Relaxed structures: La2CoO4

Biaxial strain was applied to La2CoO4 in the (001) plane. Positive strain is tensile. Indices refer to the conventional cell of the ordered crystal (I4/mmm). The atoms and the rest of the lattice relaxed, so that the only stress is the imposed one.

La2CoO4 (I4/mmm), -2.4% biaxial strain in the (001) plane, spin-polarized, relaxed in PBEsol:
{"group": "I4/mmm", "cell": {"a": 3.675, "c": 12.94}, "sites": [["Co", "2a", 0, 0, 0], ["La", "4e", 0, 0, 0.3626], ["O", "4c", 0, 0.5, 0], ["O", "4e", 0, 0, 0.1779]]}

La2CoO4 (I4/mmm), -1.2% biaxial strain in the (001) plane, spin-polarized, relaxed in PBEsol:
{"group": "I4/mmm", "cell": {"a": 3.721, "c": 12.806}, "sites": [["Co", "2a", 0, 0, 0], ["La", "4e", 0, 0, 0.3628], ["O", "4c", 0, 0.5, 0], ["O", "4e", 0, 0, 0.1777]]}

La2CoO4 (I4/mmm), +1.2% biaxial strain in the (001) plane, spin-polarized, relaxed in PBEsol:
{"group": "I4/mmm", "cell": {"a": 3.811, "c": 12.552}, "sites": [["Co", "2a", 0, 0, 0], ["La", "4e", 0, 0, 0.3632], ["O", "4c", 0, 0.5, 0], ["O", "4e", 0, 0, 0.1777]]}

La2CoO4 (I4/mmm), +2.4% biaxial strain in the (001) plane, spin-polarized, relaxed in PBEsol:
{"group": "I4/mmm", "cell": {"a": 3.856, "c": 12.429}, "sites": [["Co", "2a", 0, 0, 0], ["La", "4e", 0, 0, 0.3634], ["O", "4c", 0, 0.5, 0], ["O", "4e", 0, 0, 0.1777]]}

La2CoO4 (I4/mmm), +2.4% biaxial strain in the (001) plane, other dimensions held, spin-polarized, relaxed in PBEsol:
{"group": "I4/mmm", "cell": {"a": 3.856, "c": 12.675}, "sites": [["Co", "2a", 0, 0, 0], ["La", "4e", 0, 0, 0.3632], ["O", "4c", 0, 0.5, 0], ["O", "4e", 0, 0, 0.1789]]}
